Relaxed structures: Y2AlSi2

Biaxial strain was applied to Y2AlSi2 in the (001) plane. Positive strain is tensile. The atoms and the rest of the lattice relaxed, so that the only stress is the imposed one.

Y2AlSi2 (Immm), -0.75% biaxial strain in the (001) plane, relaxed in r2SCAN (VASP):
{"group": "Immm", "cell": {"a": 4.045, "b": 5.665, "c": 8.787}, "sites": [["Al", "2a", 0, 0, 0], ["Si", "4h", 0, 0.2109, 0.5], ["Y", "4j", 0, 0.5, 0.2104]]}

Y2AlSi2 (Immm), -0.75% biaxial strain in the (001) plane, relaxed in PBEsol (VASP):
{"group": "Immm", "cell": {"a": 4.017, "b": 5.621, "c": 8.696}, "sites": [["Al", "2a", 0, 0, 0], ["Si", "4h", 0, 0.2116, 0.5], ["Y", "4j", 0, 0.5, 0.21]]}

Y2AlSi2 (Immm), +0.75% biaxial strain in the (001) plane, relaxed in r2SCAN (VASP):
{"group": "Immm", "cell": {"a": 4.106, "b": 5.75, "c": 8.711}, "sites": [["Al", "2a", 0, 0, 0], ["Si", "4h", 0, 0.2099, 0.5], ["Y", "4j", 0, 0.5, 0.2108]]}

Y2AlSi2 (Immm), +0.75% biaxial strain in the (001) plane, relaxed in PBEsol (VASP):
{"group": "Immm", "cell": {"a": 4.078, "b": 5.706, "c": 8.617}, "sites": [["Al", "2a", 0, 0, 0], ["Si", "4h", 0, 0.2108, 0.5], ["Y", "4j", 0, 0.5, 0.2103]]}

Y2AlSi2 (Immm), +1.5% biaxial strain in the (001) plane, relaxed in r2SCAN (VASP):
{"group": "Immm", "cell": {"a": 4.136, "b": 5.793, "c": 8.676}, "sites": [["Al", "2a", 0, 0, 0], ["Si", "4h", 0, 0.2092, 0.5], ["Y", "4j", 0, 0.5, 0.211]]}

Y2AlSi2 (Immm), +1.5% biaxial strain in the (001) plane, relaxed in PBEsol (VASP):
{"group": "Immm", "cell": {"a": 4.109, "b": 5.748, "c": 8.58}, "sites": [["Al", "2a", 0, 0, 0], ["Si", "4h", 0, 0.2102, 0.5], ["Y", "4j", 0, 0.5, 0.2104]]}

Y2AlSi2 (Immm), +1.5% biaxial strain in the (001) plane, other dimensions held, relaxed in r2SCAN (VASP):
{"group": "Immm", "cell": {"a": 4.136, "b": 5.793, "c": 8.748}, "sites": [["Al", "2a", 0, 0, 0], ["Si", "4h", 0, 0.2094, 0.5], ["Y", "4j", 0, 0.5, 0.211]]}

Y2AlSi2 (Immm), +1.5% biaxial strain in the (001) plane, other dimensions held, relaxed in PBEsol (VASP):
{"group": "Immm", "cell": {"a": 4.109, "b": 5.748, "c": 8.656}, "sites": [["Al", "2a", 0, 0, 0], ["Si", "4h", 0, 0.2103, 0.5], ["Y", "4j", 0, 0.5, 0.2104]]}
